Relaxed structures: Ta2O5

The amount of Mo in Ta2O5 was varied, by putting it in place of one Ta atom in cells of 28 and 14 atoms. In each cell the atoms and the lattice relaxed.

Mo substituting for Ta in Ta2O5 (C2/c), 12.5% Mo, spin-polarized, relaxed in r2SCAN (VASP):
28
Lattice="-6.4272 -2.4753 -0.0043 1.3846 4.9 -5.3642 1.3343 -4.8692 -5.3485" pbc="T T T"
Ta 0.633 -1.167 -9.449
O -4.021 -2.968 -9.339
O -0.42 0.347 -8.723
O -2.943 -0.283 -8.191
O 0.578 -2.176 -7.901
O -1.942 -2.798 -7.363
Ta -0.053 -3.702 -6.783
Ta -0.12 1.21 -6.775
O 1.684 0.526 -6.709
Ta -2.969 -1.259 -6.624
O -1.091 -5.227 -6.028
O -1.116 -0.352 -6.04
O -3.655 -4.631 -5.496
O -3.614 0.259 -5.488
O -0.103 -2.725 -5.204
O -0.084 2.173 -5.202
O -2.636 -2.107 -4.678
O -2.576 2.815 -4.716
Ta -0.775 -1.246 -4.113
O 0.982 -0.487 -4.018
Ta -3.524 1.318 -3.989
Ta -3.664 -3.649 -3.914
O -1.802 0.344 -3.363
O -4.258 -0.312 -2.788
O -0.802 -2.177 -2.527
O -3.305 -2.828 -2.009
O -6.045 -1.955 -1.32
Mo -4.278 -1.167 -1.285

Mo substituting for Ta in Ta2O5 (C2/c), 12.5% Mo, spin-polarized, relaxed in PBEsol (VASP):
28
Lattice="-6.4272 -2.4755 -0.0204 1.3726 4.8966 -5.3491 1.3188 -4.8642 -5.3331" pbc="T T T"
Ta 0.604 -1.166 -9.442
O -4.049 -2.963 -9.331
O -0.447 0.348 -8.707
O -2.962 -0.269 -8.162
O 0.552 -2.184 -7.898
O -1.952 -2.795 -7.344
Ta -0.079 -3.71 -6.787
Ta -0.131 1.201 -6.778
O 1.67 0.523 -6.689
Ta -2.983 -1.259 -6.6
O -1.112 -5.231 -6.028
O -1.136 -0.354 -6.035
O -3.653 -4.643 -5.476
O -3.63 0.249 -5.468
O -0.121 -2.719 -5.21
O -0.1 2.177 -5.207
O -2.648 -2.103 -4.67
O -2.585 2.812 -4.713
Ta -0.784 -1.242 -4.124
O 0.971 -0.487 -4.014
Ta -3.54 1.315 -3.968
Ta -3.672 -3.639 -3.903
O -1.813 0.342 -3.368
O -4.257 -0.285 -2.763
O -0.814 -2.188 -2.539
O -3.312 -2.815 -2.001
O -6.037 -1.937 -1.338
Mo -4.28 -1.182 -1.273

Mo substituting for Ta in Ta2O5 (C2/c), 25% Mo, spin-polarized, relaxed in r2SCAN (VASP):
14
Lattice="0.0507 4.8977 -0.0161 -1.3705 -0.0313 5.3399 6.3767 -2.3823 -0.0003" pbc="T T T"
O 4.948 -0.246 0.163
O 2.436 0.397 0.643
Ta 4.324 1.258 1.242
Ta 1.529 3.802 1.369
O -0.303 4.373 1.353
O 3.264 2.813 1.974
O 0.795 2.15 2.552
O 4.251 0.282 2.805
O 1.74 -0.374 3.325
Ta 3.586 -1.253 3.922
O -1 0.496 4.016
Mo 0.761 1.275 4.045
O 2.619 2.104 4.654
O 0.072 2.694 5.201

Mo substituting for Ta in Ta2O5 (C2/c), 25% Mo, spin-polarized, relaxed in PBEsol (VASP):
14
Lattice="0.0478 4.883 -0.0137 -1.3456 -0.0282 5.3219 6.382 -2.3789 0.0293" pbc="T T T"
O 4.949 -0.247 0.165
O 2.443 0.391 0.657
Ta 4.322 1.253 1.238
O 6.076 1.984 1.363
Ta 1.518 3.779 1.403
O 3.271 2.804 1.98
O 0.814 2.179 2.586
O 4.262 0.27 2.803
O 1.764 -0.352 3.346
Ta 3.609 -1.259 3.906
O -0.967 0.513 3.996
Mo 0.783 1.254 4.071
O 2.633 2.089 4.64
O 0.112 2.672 5.209
